Relaxed structures: Ge5Si7

Biaxial strain was applied to Ge5Si7 in the (001) plane. Positive strain is tensile. Indices refer to the conventional cell of the ordered crystal (Cm). On the cubic axes of the simpler crystal in which Si and Ge aren't told apart, (001) is of the type {511}. The atoms and the rest of the lattice relaxed, so that the only stress is the imposed one.

Ge5Si7 (Cm), relaxed in PBEsol (GPAW):
{"group": "Cm", "cell": {"a": 20.333, "b": 3.919, "c": 6.777, "beta": 109.46}, "sites": [["Ge", "2a", 0.0425, 0, 0.3774], ["Ge", "2a", 0.207, 0.5, 0.3684], ["Ge", "2a", 0.2486, 0.5, 0.7522], ["Ge", "2a", 0.375, 0, 0.3744], ["Ge", "2a", 0.3769, 0.5, 0.8769], ["Si", "2a", 0.0417, 0.5, 0.8739], ["Si", "2a", 0.082, 0.5, 0.2437], ["Si", "2a", 0.0837, 0, 0.7563], ["Si", "2a", 0.2068, 0, 0.8785], ["Si", "2a", 0.2495, 0, 0.2458], ["Si", "2a", 0.4174, 0.5, 0.2518], ["Si", "2a", 0.4186, 0, 0.7507]]}

Ge5Si7 (Cm), -1% biaxial strain in the (001) plane, relaxed in PBEsol (GPAW):
12
Lattice="-3.8835 0.0029 -0.001 0.0007 2.2251 -6.4309 1.9418 -10.0669 -0.0114" pbc="T T T"
Ge 0.001 -3.771 -6.145
Si -1.941 0.392 -5.876
Si 0.001 -7.465 -5.095
Si -1.941 -3.381 -4.808
Ge -1.941 -1.123 -4.019
Si -1.941 -7.071 -3.797
Si -1.941 -4.864 -2.997
Si 0 -0.736 -2.681
Ge -1.942 -8.554 -1.892
Ge 0 -4.497 -1.646
Ge 0 -2.202 -0.795
Si 0 -8.24 -0.522

Ge5Si7 (Cm), -0.5% biaxial strain in the (001) plane, relaxed in PBEsol (GPAW):
12
Lattice="-3.9031 0.0029 -0.001 0.0008 2.2413 -6.4093 1.9516 -10.1178 -0.0036" pbc="T T T"
Ge 0.001 -3.786 -6.119
Si -1.951 0.401 -5.856
Si 0.001 -7.499 -5.07
Si -1.951 -3.393 -4.789
Ge -1.951 -1.127 -4.003
Si -1.951 -7.102 -3.778
Si -1.951 -4.887 -2.982
Si 0 -0.737 -2.672
Ge -1.951 -8.598 -1.878
Ge 0 -4.517 -1.637
Ge 0 -2.213 -0.79
Si 0 -8.28 -0.514

Ge5Si7 (Cm), +0.5% biaxial strain in the (001) plane, relaxed in PBEsol (GPAW):
12
Lattice="-3.9423 0.0029 -0.0009 0.0008 2.2744 -6.3666 1.9713 -10.2195 0.0133" pbc="T T T"
Ge 0.001 -3.817 -6.067
Si -1.97 0.418 -5.814
Si 0.001 -7.567 -5.02
Si -1.971 -3.418 -4.749
Ge -1.971 -1.134 -3.973
Si -1.97 -7.165 -3.739
Si -1.971 -4.933 -2.952
Si 0 -0.739 -2.654
Ge -1.971 -8.684 -1.85
Ge 0 -4.557 -1.618
Ge 0 -2.235 -0.779
Si 0 -8.36 -0.497

Ge5Si7 (Cm), +1% biaxial strain in the (001) plane, relaxed in PBEsol (GPAW):
12
Lattice="-3.962 0.003 -0.0009 0.0009 2.2913 -6.3455 1.9811 -10.2703 0.0225" pbc="T T T"
Ge 0.001 -3.832 -6.041
Si -1.98 0.427 -5.794
Si 0.001 -7.601 -4.994
Si -1.98 -3.431 -4.729
Ge -1.981 -1.138 -3.958
Si -1.98 -7.196 -3.719
Si -1.98 -4.956 -2.936
Si 0 -0.739 -2.644
Ge -1.981 -8.728 -1.835
Ge 0 -4.577 -1.609
Ge 0 -2.246 -0.774
Si 0 -8.401 -0.488

Ge5Si7 (Cm), +1% biaxial strain in the (001) plane, other dimensions held, relaxed in PBEsol (GPAW):
12
Lattice="-3.962 0.003 -0.0001 0.0023 2.2776 -6.3882 1.9811 -10.2703 -0.0001" pbc="T T T"
Ge 0.002 -3.845 -6.095
Si -1.979 0.414 -5.836
Si 0.002 -7.612 -5.048
Si -1.979 -3.441 -4.772
Ge -1.98 -1.146 -3.988
Si -1.979 -7.205 -3.762
Si -1.98 -4.962 -2.969
Si 0.001 -0.745 -2.665
Ge -1.981 -8.732 -1.867
Ge 0.001 -4.581 -1.631
Ge 0 -2.248 -0.784
Si 0 -8.401 -0.51
